Computed properties of ScInSe3 (P-31c)

This crystal was modelled from Sc2Se3 (P-31c) by replacing 50% of the Sc by In in an ordered pattern.

Structure relaxed by r2SCAN in the program VASP. Also run on that structure: the hybrid HSE06 (VASP). Relaxed separately: PBEsol (VASP).

Computing times, on virtual CPUs of a shared Intel Xeon server
Method | k-points | One run
r2SCAN (VASP) | 6×6×3 | not given
r2SCAN (GPAW) | 6×6×3 | 93 min on 8 CPUs
PBEsol (VASP) | 6×6×3 | not given
TM (VASP) | 6×6×3 | not given
HSE06 (VASP) | 3×3×2 | not given
One run is the wall time to compute the 20-atom cell from scratch, at fixed geometry with those k-points, plus any analysis of its bands, orbitals and charges, which differs between methods.

The crystal is trigonal (P-31c). Its primitive cell in extended XYZ format, in Å:
20
Lattice="6.7821 0 0 -3.391 5.8735 0 0 0 12.9371" pbc="T T T"
In 0 0 0
In 0 0 6.469
In 0 3.916 3.234
In 3.391 1.958 9.703
Sc 0 3.916 6.64
Sc 3.391 1.958 6.298
Sc 0 3.916 12.766
Sc 3.391 1.958 0.171
Se -1.074 2.02 1.539
Se 4.465 3.853 11.399
Se 2.178 3.934 1.539
Se 1.213 1.94 11.399
Se -1.105 5.793 1.539
Se 4.496 0.08 11.399
Se 1.105 5.793 4.93
Se 2.286 0.08 8.007
Se 1.074 2.02 4.93
Se 2.317 3.853 8.007
Se -2.178 3.934 4.93
Se 5.57 1.94 8.007

Property | Method and value
Band gap (eV) | r2SCAN gives 0.76, HSE06 gives 1.09, PBEsol gives 0.34
Formation energy (eV/atom) | r2SCAN gives −1.261, PBEsol gives −1.038
Volume per atom (Å³) | r2SCAN gives 25.77, PBEsol gives 25.05
Harmonic-mean electron mass (m_e) | r2SCAN gives 0.149

In r2SCAN the gap is direct; the valence edge is mainly Se p; the conduction edge is mainly In s and Se p.

At 0 K, the machine-learned potential PET-OMat-S finds no imaginary vibration in a supercell of 80 atoms. Its r2SCAN energy of mixing from Sc2Se3 and In2Se3 in the P-31c structure is +33 meV/atom.